Relaxed structures: AsTe2

In AsTe2, every As atom was replaced by Sb or Bi. Each began in the structure of AsTe2, and the atoms and the lattice relaxed within its symmetry.

AsTe2 (C2/m), relaxed in r2SCAN (VASP):
{"group": "C2/m", "cell": {"a": 15.1, "b": 4.018, "c": 6.265, "beta": 110.31}, "sites": [["As", "4i", 0.1412, 0, 0.2915], ["Te", "4i", 0.0014, 0.5, 0.2545], ["Te", "4i", 0.2146, 0, 0.735]]}

AsTe2 (C2/m), relaxed in PBEsol (VASP):
{"group": "C2/m", "cell": {"a": 14.537, "b": 3.966, "c": 6.124, "beta": 110.99}, "sites": [["As", "4i", 0.1387, 0, 0.2797], ["Te", "4i", 0.0073, 0.5, 0.7523], ["Te", "4i", 0.2137, 0, 0.7412]]}

SbTe2 (C2/m), relaxed in r2SCAN (VASP):
{"group": "C2/m", "cell": {"a": 15.56, "b": 4.258, "c": 6.32, "beta": 107.38}, "sites": [["Sb", "4i", 0.1441, 0, 0.2706], ["Te", "4i", 0.0019, 0.5, 0.2598], ["Te", "4i", 0.209, 0, 0.7366]]}

SbTe2 (C2/m), relaxed in PBEsol (VASP):
{"group": "C2/m", "cell": {"a": 15.039, "b": 4.181, "c": 6.183, "beta": 108.99}, "sites": [["Sb", "4i", 0.1401, 0, 0.2561], ["Te", "4i", 0.0081, 0.5, 0.7478], ["Te", "4i", 0.2084, 0, 0.7429]]}

BiTe2 (C2/m), relaxed in r2SCAN (VASP):
{"group": "C2/m", "cell": {"a": 16.213, "b": 4.504, "c": 6.269, "beta": 105.62}, "sites": [["Bi", "4i", 0.15, 0, 0.2665], ["Te", "4i", 0.0126, 0.5, 0.2878], ["Te", "4i", 0.2138, 0, 0.744]]}

BiTe2 (C2/m), relaxed in PBEsol (VASP):
{"group": "C2/m", "cell": {"a": 15.21, "b": 4.289, "c": 6.218, "beta": 107.66}, "sites": [["Bi", "4i", 0.1407, 0, 0.2469], ["Te", "4i", 0.009, 0.5, 0.7468], ["Te", "4i", 0.2069, 0, 0.7439]]}

SbTe2 (C2/m), held on the lattice of AsTe2, relaxed in r2SCAN (VASP):
{"group": "C2/m", "cell": {"a": 14.942, "b": 3.965, "c": 6.391, "beta": 111.05}, "sites": [["Sb", "4i", 0.1354, 0, 0.2599], ["Te", "4i", 0.015, 0.5, 0.7449], ["Te", "4i", 0.2094, 0, 0.7358]]}

SbTe2 (C2/m), held on the lattice of AsTe2, relaxed in PBEsol (VASP):
{"group": "C2/m", "cell": {"a": 14.363, "b": 3.927, "c": 6.209, "beta": 111.22}, "sites": [["Sb", "4i", 0.1333, 0, 0.2446], ["Te", "4i", 0.0232, 0.5, 0.754], ["Te", "4i", 0.2061, 0, 0.7399]]}
